Relaxed structures: MgZnO2

Biaxial strain was applied to MgZnO2 in the (11-20) plane. Positive strain is tensile. Indices refer to the conventional cell of the ordered crystal (R-3m). On the cubic axes of the simpler crystal in which Mg and Zn aren't told apart, (11-20) is of the type {110}. The atoms and the rest of the lattice relaxed, so that the only stress is the imposed one.

MgZnO2 (R-3m), relaxed in PBEsol (VASP):
{"group": "R-3m", "cell": {"a": 3.007, "c": 14.62}, "sites": [["Mg", "3a", 0, 0, 0], ["O", "6c", 0, 0, 0.2524], ["Zn", "3b", 0, 0, 0.5]]}

MgZnO2 (R-3m), -1.5% biaxial strain in the (11-20) plane, relaxed in PBEsol (VASP):
{"group": "C2/m", "cell": {"a": 5.13, "b": 3.039, "c": 5.096, "beta": 109.61}, "sites": [["Mg", "2a", 0, 0, 0], ["O", "4i", 0.2468, 0.5, 0.2428], ["Zn", "2d", 0, 0.5, 0.5]]}

MgZnO2 (R-3m), -0.75% biaxial strain in the (11-20) plane, relaxed in PBEsol (VASP):
{"group": "C2/m", "cell": {"a": 5.169, "b": 3.023, "c": 5.134, "beta": 109.61}, "sites": [["Mg", "2a", 0, 0, 0], ["O", "4i", 0.2472, 0.5, 0.2428], ["Zn", "2d", 0, 0.5, 0.5]]}

MgZnO2 (R-3m), +0.75% biaxial strain in the (11-20) plane, relaxed in PBEsol (VASP):
{"group": "C2/m", "cell": {"a": 5.247, "b": 2.992, "c": 5.212, "beta": 109.61}, "sites": [["Mg", "2a", 0, 0, 0], ["O", "4i", 0.2481, 0.5, 0.243], ["Zn", "2d", 0, 0.5, 0.5]]}

MgZnO2 (R-3m), +1.5% biaxial strain in the (11-20) plane, relaxed in PBEsol (VASP):
{"group": "C2/m", "cell": {"a": 5.286, "b": 2.978, "c": 5.251, "beta": 109.61}, "sites": [["Mg", "2a", 0, 0, 0], ["O", "4i", 0.2486, 0.5, 0.243], ["Zn", "2d", 0, 0.5, 0.5]]}

MgZnO2 (R-3m), +1.5% biaxial strain in the (11-20) plane, other dimensions held, relaxed in PBEsol (VASP):
{"group": "C2/m", "cell": {"a": 5.286, "b": 3.007, "c": 5.251, "beta": 109.61}, "sites": [["Mg", "2a", 0, 0, 0], ["O", "4i", 0.2483, 0.5, 0.2432], ["Zn", "2d", 0, 0.5, 0.5]]}
